Monoclinic FeHfNb2O8 from first principles

The starting structure is that of ZnZrNb2O8 (P2), with Zn replaced by Fe, and Zr replaced by Hf.

VASP relaxed the atoms and the lattice in PBE+U, with PBE PAW potentials (O, Fe_pv, Nb_pv, Hf_pv), a 520 eV cutoff, Gaussian smearing of 0.05 eV, U = 5.3 eV on Fe d and 5×4×5 k-points along the computed cell's own vectors. r2SCAN was run once at that geometry, with no U, from the same starting spins. The spins are collinear and spin–orbit coupling is left out, so no moment has an orbital part. An atom's moment is the part within a sphere round it, so the atoms' moments needn't add up to the cell's. In a test, such moments on V to Ni lay typically 0.2 to 0.4 μB from measured ordered moments. In a test, a search of spin orders like the one below ended with antiparallel spins for three in four known antiferromagnets, and with parallel ones for seven in eight ferromagnets.

Computing times, on virtual CPUs of a shared Intel Xeon server
Method | k-points | Work | Runs | Total CPU time
PBE+U (VASP) | 5×4×5 | 1 cell of 12 atoms, relaxed | 7 | 4.4 h
r2SCAN (VASP) | 5×4×5 | 1 cell of 12 atoms, fixed geometry | 1 | 24 min
A total includes any relaxation, mostly from another method's geometry, and further runs for band edges, spin states, other properties or references, whose cells and meshes can differ.

The PBE+U formation energy is against the pure elements, each relaxed by the same method but with no U on Fe. It includes the fitted corrections of Wang et al. (2021) that the Materials Project uses: −0.687 eV for each O and −2.256 eV for each Fe. In a test on known compounds, such values lay typically 0.05 eV per atom from measured enthalpies, and over 0.18 in one case of ten. It doesn't show whether the crystal is stable against other compounds.

Net spin moment of the 12-atom cell: PBE+U gives 4.00 μB, r2SCAN gives 4.00 μB
Formation energy: PBE+U gives −3.054 eV/atom
Volume: PBE+U gives 12.15 Å³ per atom

In PBE+U the state given has parallel spins, and a gap at the computed k-points. Its spins started with sizes of 5 μB on Fe and 0.6 μB on Nb. The crystal was first relaxed from a start with parallel spins, and two other patterns of signs were then tried at that geometry. The first state is the one given. The nearest other had antiparallel spins that cancel, and lay within 1 meV per atom of Fe of it, above or below. So small a difference leaves the true order open. The relaxation kept the symmetry of the atoms and their starting spins. Any distortions of under 0.02 Å were then averaged out.

The crystal is monoclinic (P2). Its 12-atom cell in JSON:
{"lattice_angstrom": [[4.8549, 0.0, 0.0028], [0.0, 5.8089, 0.0], [-0.0616, 0.0, 5.1706]], "species": ["O", "O", "O", "O", "O", "O", "O", "O", "Fe", "Nb", "Nb", "Hf"], "fractional": [[0.2266, 0.8829, 0.6789], [0.7734, 0.8829, 0.3211], [0.7904, 0.1071, 0.8171], [0.2096, 0.1071, 0.1829], [0.2633, 0.6239, 0.1633], [0.7367, 0.6239, 0.8367], [0.7331, 0.3853, 0.3534], [0.2669, 0.3853, 0.6466], [0.5, 0.3203, 0.0], [0.0, 0.8282, 0.0], [0.0, 0.1837, 0.5], [0.5, 0.6692, 0.5]]}

Spin moments in μB, in the same order of atoms:
PBE+U: 0.00 0.00 0.01 0.01 0.01 0.01 0.01 0.01 3.75 0.03 0.04 0.00
r2SCAN: 0.00 0.00 0.04 0.04 0.02 0.02 0.02 0.02 3.65 0.03 0.03 0.00